Relaxed structures: ScPtGa

In ScPtGa, one Ga atom in 9 was replaced by Ge, Cd or Hg. All runs used one cell of 27 atoms, in which the atoms and the lattice relaxed.

ScPtGa (P31m), relaxed in r2SCAN:
{"group": "P31m", "cell": {"a": 7.197, "c": 3.464}, "sites": [["Ga", "3c", 0, 0.2694, 0.4999], ["Pt", "1a", 0, 0, 0.9999], ["Pt", "2b", "1/3", "2/3", 0.5002], ["Sc", "3c", 0, 0.601, 0]]}

ScPtGa (P31m), relaxed in PBEsol:
{"group": "P31m", "cell": {"a": 7.173, "c": 3.418}, "sites": [["Ga", "3c", 0, 0.7294, 0.5], ["Pt", "1a", 0, 0, 0], ["Pt", "2b", "1/3", "2/3", 0.4998], ["Sc", "3c", 0, 0.3981, 0.0001]]}

ScPtGa (P31m), relaxed in HSE06:
{"group": "P31m", "cell": {"a": 7.245, "c": 3.423}, "sites": [["Ga", "3c", 0, 0.2708, 0.4999], ["Pt", "1a", 0, 0, 0.9999], ["Pt", "2b", "1/3", "2/3", 0.5002], ["Sc", "3c", 0, 0.6018, 0]]}

Ge substituting for Ga in ScPtGa (P31m), 1 in 9, relaxed in r2SCAN:
27
Lattice="7.1995 -0.0048 3.4556 -3.604 6.2423 3.4558 -3.5956 -6.2373 3.4556" pbc="T T T"
Pt -0.008 0.014 0.033
Ga -0.984 -1.707 1.739
Ga 1.97 -0.001 1.739
Ge -0.979 1.695 1.739
Pt -0.016 0.028 3.438
Sc -2.176 -3.763 3.455
Sc 1.422 -2.463 3.455
Sc -2.888 -0.002 3.464
Sc 4.347 0.003 3.455
Sc 1.445 2.5 3.464
Sc -2.176 3.769 3.471
Ga 2.636 -4.566 5.141
Pt 0.007 -4.159 5.168
Pt -3.6 -2.08 5.182
Pt 3.598 -2.086 5.168
Ga -0.968 -1.685 5.157
Ga -5.272 -0.004 5.199
Ga 1.943 -0.004 5.157
Ga -0.976 1.691 5.212
Pt -3.6 2.078 5.201
Pt 3.601 2.078 5.182
Pt 0.001 4.157 5.201
Ga 2.639 4.564 5.199
Sc 1.44 -2.494 6.897
Sc -2.869 -0.019 6.905
Pt 0.01 -0.017 6.895
Sc 1.451 2.475 6.905

Ge substituting for Ga in ScPtGa (P31m), 1 in 9, relaxed in PBEsol:
27
Lattice="7.1761 -0.0039 3.4099 -3.5915 6.2207 3.41 -3.5846 -6.2166 3.4099" pbc="T T T"
Pt -0.008 0.013 0.029
Ga -0.983 -1.704 1.714
Ga 1.967 0 1.714
Ge -0.978 1.693 1.714
Sc -2.171 -3.753 3.408
Sc 1.416 -2.453 3.409
Sc -2.872 -0.002 3.418
Pt -0.015 0.025 3.393
Sc 4.336 0.004 3.408
Sc 1.438 2.487 3.418
Sc -2.17 3.759 3.424
Ga 2.623 -4.543 5.077
Pt 0.006 -4.144 5.1
Pt -3.59 -2.075 5.113
Pt 3.586 -2.078 5.1
Ga -0.97 -1.685 5.091
Ga -5.244 -0.004 5.129
Ga 1.944 -0.002 5.091
Ga -0.976 1.691 5.142
Pt -3.589 2.071 5.132
Pt 3.592 2.071 5.113
Pt 0.001 4.143 5.132
Ga 2.626 4.54 5.129
Sc 1.432 -2.48 6.807
Sc -2.853 -0.018 6.814
Pt 0.009 -0.016 6.806
Sc 1.442 2.462 6.814

Ge substituting for Ga in ScPtGa (P31m), 1 in 9, relaxed in HSE06:
27
Lattice="7.2389 -0.0077 3.4171 -3.6266 6.2814 3.4178 -3.6128 -6.273 3.4171" pbc="T T T"
Pt -0.011 0.019 0.046
Ga -0.992 -1.727 1.725
Ga 1.992 -0.004 1.725
Ge -0.989 1.712 1.723
Sc -2.192 -3.793 3.418
Sc 1.43 -2.477 3.415
Sc -2.9 0 3.425
Pt -0.019 0.032 3.394
Sc 4.381 0.002 3.418
Sc 1.45 2.511 3.425
Sc -2.193 3.799 3.434
Ga 2.652 -4.593 5.086
Pt 0.01 -4.183 5.11
Pt -3.625 -2.093 5.124
Pt 3.618 -2.1 5.11
Ga -0.976 -1.703 5.094
Ga -5.301 -0.003 5.143
Ga 1.962 -0.006 5.094
Ga -0.987 1.71 5.147
Pt -3.623 2.09 5.145
Pt 3.625 2.092 5.124
Pt 0.002 4.183 5.145
Ga 2.653 4.589 5.143
Sc 1.445 -2.504 6.819
Sc -2.88 -0.018 6.827
Pt 0.007 -0.013 6.81
Sc 1.456 2.485 6.827

Cd substituting for Ga in ScPtGa (P31m), 1 in 9, relaxed in r2SCAN:
27
Lattice="7.2091 -0.0236 3.4819 -3.6252 6.279 3.4823 -3.5841 -6.2551 3.4819" pbc="T T T"
Ga -0.917 -1.622 1.744
Ga 1.863 -0.017 1.744
Cd -0.949 1.645 1.744
Sc -2.073 -3.75 3.461
Sc 1.477 -2.558 3.493
Sc 4.284 -0.079 3.461
Sc -2.84 -0.016 3.505
Sc 1.434 2.451 3.505
Sc -2.2 3.811 3.469
Pt 0.067 -0.117 3.633
Ga -5.257 0.047 5.14
Ga 2.587 4.576 5.14
Pt -3.59 -1.995 5.226
Ga -0.992 1.718 5.172
Pt -3.614 2.117 5.163
Pt 3.522 2.111 5.226
Pt -0.027 4.189 5.163
Ga 2.645 -4.581 5.266
Pt 0.014 -4.203 5.282
Pt 3.633 -2.113 5.282
Ga -0.987 -1.74 5.305
Ga 2 -0.016 5.305
Pt -0.036 0.062 6.932
Sc 1.419 -2.458 6.958
Sc -2.898 0.07 6.965
Sc 1.388 2.544 6.965
Pt 0.043 -0.075 10.324

Cd substituting for Ga in ScPtGa (P31m), 1 in 9, relaxed in PBEsol:
27
Lattice="7.1923 -0.0207 3.426 -3.6144 6.2603 3.4266 -3.5782 -6.2391 3.426" pbc="T T T"
Ga -0.916 -1.623 1.711
Ga 1.864 -0.018 1.711
Cd -0.948 1.642 1.704
Sc -2.076 -3.747 3.41
Sc 1.466 -2.539 3.441
Sc 4.282 -0.076 3.41
Sc -2.812 -0.01 3.447
Sc 1.415 2.43 3.447
Sc -2.193 3.798 3.401
Pt 0.064 -0.111 3.583
Pt -3.577 -1.997 5.139
Ga -5.22 0.047 5.052
Ga -0.995 1.723 5.1
Pt -3.603 2.118 5.075
Pt 3.518 2.099 5.139
Pt -0.033 4.179 5.075
Ga 2.569 4.545 5.052
Ga 2.627 -4.55 5.182
Pt 0.007 -4.192 5.205
Pt 3.627 -2.102 5.205
Ga -0.989 -1.743 5.232
Ga 2.004 -0.015 5.232
Pt -0.036 0.062 6.833
Sc 1.413 -2.448 6.853
Sc -2.887 0.074 6.853
Sc 1.38 2.537 6.853
Pt 0.044 -0.076 10.137

Cd substituting for Ga in ScPtGa (P31m), 1 in 9, relaxed in HSE06:
27
Lattice="7.2546 -0.0239 3.4446 -3.648 6.3186 3.4447 -3.6066 -6.2946 3.4446" pbc="T T T"
Ga -0.917 -1.624 1.719
Ga 1.865 -0.018 1.719
Cd -0.95 1.645 1.716
Sc -2.066 -3.772 3.418
Sc 4.3 -0.097 3.418
Sc -2.22 3.844 3.431
Sc 1.48 -2.563 3.454
Sc -2.842 -0.028 3.476
Sc 1.445 2.448 3.476
Pt 0.066 -0.114 3.619
Ga -5.273 0.05 5.075
Ga -1.005 1.741 5.129
Pt -3.632 2.133 5.092
Pt -0.031 4.212 5.092
Ga 2.593 4.591 5.075
Ga 2.653 -4.594 5.205
Pt 0.013 -4.23 5.238
Pt 3.657 -2.126 5.238
Pt -3.612 -2.014 5.172
Pt 3.55 2.121 5.172
Ga -1 -1.76 5.265
Ga 2.024 -0.014 5.265
Sc 1.422 -2.463 6.881
Sc -2.915 0.078 6.893
Pt -0.038 0.065 6.862
Sc 1.39 2.564 6.893
Pt 0.043 -0.074 10.181

Hg substituting for Ga in ScPtGa (P31m), 1 in 9, relaxed in r2SCAN:
27
Lattice="7.2175 -0.0268 3.4737 -3.6319 6.2906 3.4735 -3.5855 -6.2639 3.4737" pbc="T T T"
Ga -0.919 -1.647 1.744
Ga 1.885 -0.028 1.744
Hg -0.981 1.699 1.729
Sc -2.096 -3.767 3.465
Sc 1.479 -2.561 3.494
Sc 4.31 -0.068 3.465
Sc -2.823 0.011 3.479
Sc 1.402 2.45 3.479
Sc -2.193 3.798 3.459
Pt 0.071 -0.122 3.609
Ga -5.262 0.05 5.131
Ga 2.588 4.582 5.131
Ga 2.653 -4.596 5.249
Pt -3.573 -1.951 5.199
Ga -0.99 1.715 5.179
Pt -3.617 2.12 5.161
Pt 3.476 2.119 5.199
Pt -0.027 4.193 5.161
Pt 0.012 -4.211 5.273
Pt 3.641 -2.115 5.273
Ga -0.978 -1.742 5.285
Ga 1.998 -0.024 5.285
Sc 1.429 -2.474 6.94
Pt -0.028 0.048 6.919
Sc -2.895 0.071 6.951
Sc 1.386 2.543 6.951
Pt 0.055 -0.095 10.311

Hg substituting for Ga in ScPtGa (P31m), 1 in 9, relaxed in PBEsol:
27
Lattice="7.1999 -0.0245 3.4184 -3.6211 6.272 3.4183 -3.5787 -6.2476 3.4184" pbc="T T T"
Ga -0.917 -1.644 1.711
Ga 1.882 -0.028 1.711
Hg -0.974 1.687 1.693
Sc -2.095 -3.763 3.412
Sc 1.468 -2.543 3.441
Sc 4.306 -0.067 3.412
Sc -2.798 0.014 3.424
Sc 1.387 2.43 3.424
Sc -2.187 3.788 3.392
Pt 0.067 -0.116 3.563
Ga -5.225 0.05 5.041
Ga 2.569 4.55 5.041
Pt -3.564 -1.959 5.114
Ga -0.993 1.721 5.104
Pt -3.606 2.121 5.073
Pt 3.479 2.106 5.114
Pt -0.034 4.184 5.073
Ga 2.635 -4.564 5.167
Pt 0.005 -4.2 5.196
Pt 3.635 -2.105 5.196
Ga -0.982 -1.746 5.214
Ga 2.003 -0.023 5.214
Sc 1.422 -2.463 6.837
Sc -2.886 0.075 6.84
Pt -0.029 0.051 6.82
Sc 1.378 2.536 6.84
Pt 0.054 -0.094 10.123

Hg substituting for Ga in ScPtGa (P31m), 1 in 9, relaxed in HSE06:
27
Lattice="7.2673 -0.0259 3.4306 -3.6554 6.3313 3.4292 -3.6112 -6.3066 3.4306" pbc="T T T"
Ga -0.921 -1.647 1.711
Ga 1.887 -0.026 1.711
Hg -0.98 1.697 1.698
Sc -2.095 -3.789 3.415
Sc 1.48 -2.563 3.449
Sc 4.329 -0.08 3.415
Sc -2.826 0 3.442
Sc 1.413 2.448 3.442
Sc -2.209 3.826 3.412
Pt 0.066 -0.115 3.588
Pt -3.597 -1.98 5.137
Ga -5.273 0.048 5.057
Ga -1.003 1.738 5.13
Pt -3.636 2.139 5.085
Pt 3.513 2.125 5.137
Pt -0.034 4.218 5.085
Ga 2.595 4.591 5.057
Ga 2.658 -4.604 5.179
Pt 0.007 -4.238 5.214
Pt 3.667 -2.126 5.214
Ga -0.991 -1.762 5.238
Ga 2.022 -0.023 5.238
Pt -0.03 0.052 6.844
Sc 1.435 -2.485 6.855
Sc -2.912 0.075 6.867
Sc 1.391 2.559 6.867
Pt 0.053 -0.092 10.143
